Relaxed structures: Fe3Co4Ni5

The amount of Au in Fe3Co4Ni5 was varied, by putting it in place of one Co atom (site 1 of 4) in cells of 24 and 12 atoms. In each cell the atoms and the lattice relaxed.

Fe3Co4Ni5 (Pmm2), spin-polarized, relaxed in MS2 (VASP):
{"group": "Pmm2", "cell": {"a": 3.506, "b": 3.521, "c": 10.4}, "sites": [["Co", "1b", 0, 0.5, 0.5006], ["Co", "1b", 0, 0.5, 0.8336], ["Co", "1d", 0.5, 0.5, 0.3334], ["Co", "1d", 0.5, 0.5, 0.665], ["Fe", "1a", 0, 0, 0.336], ["Fe", "1a", 0, 0, 0.6662], ["Fe", "1a", 0, 0, 0.9989], ["Ni", "1b", 0, 0.5, 0.1653], ["Ni", "1c", 0.5, 0, 0.1648], ["Ni", "1c", 0.5, 0, 0.5018], ["Ni", "1c", 0.5, 0, 0.8346], ["Ni", "1d", 0.5, 0.5, 0.9997]]}

Au substituting for Co (site 1 of 4) in Fe3Co4Ni5 (Pmm2), 12.5% Au, spin-polarized, relaxed in PBEsol (VASP):
24
Lattice="-3.5146 3.5262 0 3.5146 3.5262 0 0 3.5262 -10.5352" pbc="T T T"
Fe 0 3.59 -10.472
Ni -1.722 5.289 -10.474
Ni 1.722 5.289 -10.474
Fe 0 6.988 -10.472
Ni 0 8.815 -8.762
Ni 0 5.289 -8.735
Ni -1.757 7.052 -8.744
Ni 1.757 7.052 -8.744
Fe 0 3.524 -7.002
Co -1.752 5.289 -7.018
Co 1.752 5.289 -7.018
Fe 0 7.054 -7.002
Co 0 5.289 -5.285
Ni -1.757 7.052 -5.299
Ni 1.757 7.052 -5.299
Co 0 8.815 -5.317
Fe 0 3.457 -3.599
Co -1.801 5.289 -3.578
Co 1.801 5.289 -3.578
Fe 0 7.121 -3.599
Co 0 1.763 -1.754
Ni -1.757 3.526 -1.754
Ni 1.757 3.526 -1.754
Au 0 5.289 -1.76

Au substituting for Co (site 1 of 4) in Fe3Co4Ni5 (Pmm2), 25% Au, spin-polarized, relaxed in PBEsol (VASP):
12
Lattice="0 -3.5476 0 -3.5217 0 0 0 0 -10.7102" pbc="T T T"
Ni -1.761 -1.774 -10.581
Fe 0 0 -10.557
Ni 0 -1.774 -8.864
Ni -1.761 0 -8.856
Co -1.761 -1.774 -7.134
Fe 0 0 -7.114
Co 0 -1.774 -5.418
Ni -1.761 0 -5.422
Co -1.761 -1.774 -3.697
Fe 0 0 -3.749
Au 0 -1.774 -1.787
Ni -1.761 0 -1.793

Au substituting for Co (site 1 of 4) in Fe3Co4Ni5 (Pmm2), 25% Au, spin-polarized, relaxed in MS2 (VASP):
12
Lattice="0 -3.5815 0 -3.5282 0 0 0 0 -10.7047" pbc="T T T"
Ni -1.764 -1.791 -10.573
Fe 0 0 -10.552
Ni 0 -1.791 -8.872
Ni -1.764 0 -8.875
Co -1.764 -1.791 -7.136
Fe 0 0 -7.1
Co 0 -1.791 -5.422
Ni -1.764 0 -5.412
Fe 0 0 -3.763
Co -1.764 -1.791 -3.679
Au 0 -1.791 -1.772
Ni -1.764 0 -1.775
